Crystal record: Ru3Al5 (P2/m)

Ru3Al5 was modelled from Ag3Al5 (P2/m) by replacing Ag by Ru.

Our DFT code relaxed the cell in r2SCAN, with our DFT code's soft PAW datasets, plane waves to 500 eV, Gaussian smearing of 0.1 eV. A copy was also relaxed with the hybrid HSE06 (our DFT code) and PBEsol (our DFT code).

Computing times, on virtual CPUs of a shared AMD EPYC server
Method | k-points | One run
r2SCAN (our DFT code) | 6×11×5 | 65 s on 1 CPU
PBEsol (our DFT code) | 6×11×5 | 43 s on 1 CPU
r2SCAN+SOC (our DFT code) | 6×11×5 | 57 s on 2 CPUs
HSE06 (our DFT code) | 5×9×4 | 74 s on 2 CPUs
HSE12s+SOC (our DFT code) | 5×9×4 | 2.6 min on 8 CPUs
One run is the wall time to compute the 8-atom cell from scratch, at fixed geometry with those k-points, plus any analysis of its bands, orbitals and charges, which differs between methods.

The resistivity is only the part that phonons cause in a perfect, ordered crystal, by the Boltzmann equation with harmonic phonons and no thermal expansion. In tests, half of 74 compounds measured 1.1 to 2 times r2SCAN's value, or 1.2 to 2.1 times PBEsol's, in part from their defects. A quarter measured more, carbides often several times as much, and a few about a third less than was computed. The mean over directions is the inverse of the mean conductivity, and is near a polycrystal's value. HSE06 tends to make a metal's bands too wide and its moments too large, so a GGA is often nearer to measurement.

data_Ru3Al5
_symmetry_space_group_name_H-M 'P2/m'
_symmetry_Int_Tables_number 10
_cell_length_a 6.585
_cell_length_b 2.9
_cell_length_c 6.654
_cell_angle_alpha 90
_cell_angle_beta 104.82
_cell_angle_gamma 90
loop_
_atom_site_label
_atom_site_fract_x
_atom_site_fract_y
_atom_site_fract_z
Al1 0.5 0 0.5
Al2 0.6854 0 0.1496
Al3 0.0631 0.5 0.3244
Ru1 0 0 0
Ru2 0.3786 0.5 0.1824

Formation energy (eV/atom): r2SCAN gives −0.401, HSE06 gives −0.509, PBEsol gives −0.354
Volume per atom (Å³): r2SCAN gives 15.35, HSE06 gives 15.21, PBEsol gives 15.12
Resistivity from phonons at 300 K (mean over directions), in μΩ cm: r2SCAN gives 37.6, PBEsol gives 33.1
Bulk modulus (GPa): HSE06 gives 132, PBEsol gives 123

It has no band gap in r2SCAN. It has none in HSE06 or HSE12s+SOC either. Local-orbital vdW-DF2 in the program SIESTA disagrees on the volume per atom, giving 17.11 Å³.

At 0 K, r2SCAN finds no imaginary vibration in a supercell of 128 atoms.